Relaxed structures: SnSi3O8

Biaxial strain was applied to SnSi3O8 in the (001) plane. Positive strain is tensile. Indices refer to the conventional cell of the ordered crystal (Pmmm). On the tetragonal axes of the simpler crystal in which Si and Sn aren't told apart, (001) is of the type {110}. The atoms and the rest of the lattice relaxed, so that the only stress is the imposed one.

SnSi3O8 (Pmmm), -2% biaxial strain in the (001) plane, relaxed in PBEsol (VASP):
{"group": "Pmmm", "cell": {"a": 2.76, "b": 6.036, "c": 6.248}, "sites": [["O", "2o", 0.5, 0.1922, 0], ["O", "2p", 0.5, 0.2773, 0.5], ["O", "2q", 0, 0, 0.3057], ["O", "2r", 0, 0.5, 0.1768], ["Si", "1a", 0, 0, 0], ["Si", "1d", 0.5, 0, 0.5], ["Si", "1f", 0.5, 0.5, 0], ["Sn", "1g", 0, 0.5, 0.5]]}

SnSi3O8 (Pmmm), -1% biaxial strain in the (001) plane, relaxed in PBEsol (VASP):
{"group": "Pmmm", "cell": {"a": 2.788, "b": 6.098, "c": 6.23}, "sites": [["O", "2o", 0.5, 0.1917, 0], ["O", "2p", 0.5, 0.2778, 0.5], ["O", "2q", 0, 0, 0.3059], ["O", "2r", 0, 0.5, 0.1764], ["Si", "1a", 0, 0, 0], ["Si", "1d", 0.5, 0, 0.5], ["Si", "1f", 0.5, 0.5, 0], ["Sn", "1g", 0, 0.5, 0.5]]}

SnSi3O8 (Pmmm), +1% biaxial strain in the (001) plane, relaxed in PBEsol (VASP):
{"group": "Pmmm", "cell": {"a": 2.844, "b": 6.199, "c": 6.221}, "sites": [["O", "2m", 0, 0.3062, 0], ["O", "2n", 0, 0.1758, 0.5], ["O", "2s", 0.5, 0, 0.1908], ["O", "2t", 0.5, 0.5, 0.2786], ["Si", "1a", 0, 0, 0], ["Si", "1d", 0.5, 0, 0.5], ["Si", "1f", 0.5, 0.5, 0], ["Sn", "1g", 0, 0.5, 0.5]]}

SnSi3O8 (Pmmm), +2% biaxial strain in the (001) plane, relaxed in PBEsol (VASP):
{"group": "Pmmm", "cell": {"a": 2.872, "b": 6.184, "c": 6.282}, "sites": [["O", "2m", 0, 0.3063, 0], ["O", "2n", 0, 0.1756, 0.5], ["O", "2s", 0.5, 0, 0.1903], ["O", "2t", 0.5, 0.5, 0.279], ["Si", "1a", 0, 0, 0], ["Si", "1d", 0.5, 0, 0.5], ["Si", "1f", 0.5, 0.5, 0], ["Sn", "1g", 0, 0.5, 0.5]]}

SnSi3O8 (Pmmm), +2% biaxial strain in the (001) plane, other dimensions held, relaxed in PBEsol (VASP):
{"group": "Pmmm", "cell": {"a": 2.872, "b": 6.214, "c": 6.282}, "sites": [["O", "2m", 0, 0.3067, 0], ["O", "2n", 0, 0.1755, 0.5], ["O", "2s", 0.5, 0, 0.1901], ["O", "2t", 0.5, 0.5, 0.2792], ["Si", "1a", 0, 0, 0], ["Si", "1d", 0.5, 0, 0.5], ["Si", "1f", 0.5, 0.5, 0], ["Sn", "1g", 0, 0.5, 0.5]]}
